Crystal record: Pd4GeSi3 (Pmc21)

This crystal was modelled from Ni4GeSi3 (Pmc21; itself made from NiSi by substitution) by replacing Ni by Pd.

The geometry is from PBEsol (VASP, 500 eV cutoff) under symmetry constraints. Values from the machine-learned potential SevenNet-0 follow a separate relaxation.

Computing times, on virtual CPUs of a shared server
Method | k-points | One run
PBEsol (VASP) | 9×3×6 | 2.3 min on 6 CPUs
SevenNet-0 | n/a | under 1 s on 1 CPU
One run is the wall time to compute the 16-atom cell from scratch, at fixed geometry with those k-points, plus any analysis of its bands, orbitals and charges, which differs between methods.

The density of states is a broadened average over interpolated bands, and can be 20% or more from the value at the Fermi level itself.

Method | Formation energy (eV/atom) | Volume per atom (Å³) | Bulk modulus (GPa) | Density of states within 0.4 eV of E_F (states/eV per atom)
PBEsol | −0.590 | 14.86 | n/a | 0.26
SevenNet-0 | −0.532 | 15.30 | 130 | n/a

It has no band gap in PBEsol.

At 0 K, SevenNet-0 finds no imaginary vibration in a supercell of 32 atoms.

data_Pd4GeSi3
_symmetry_space_group_name_H-M 'Pmc21'
_symmetry_Int_Tables_number 26
_cell_length_a 3.447
_cell_length_b 12.263
_cell_length_c 5.626
_cell_angle_alpha 90
_cell_angle_beta 90
_cell_angle_gamma 90
loop_
_atom_site_label
_atom_site_fract_x
_atom_site_fract_y
_atom_site_fract_z
Si1 0.5 0.0875 0.8195
Si2 0 0.6601 0.1782
Si3 0.5 0.4121 0.3205
Pd1 0.5 0.2231 0.5033
Pd2 0 0.0307 0.5092
Pd3 0.5 0.7141 0.4886
Pd4 0 0.472 0.0032
Ge1 0 0.1645 0.1775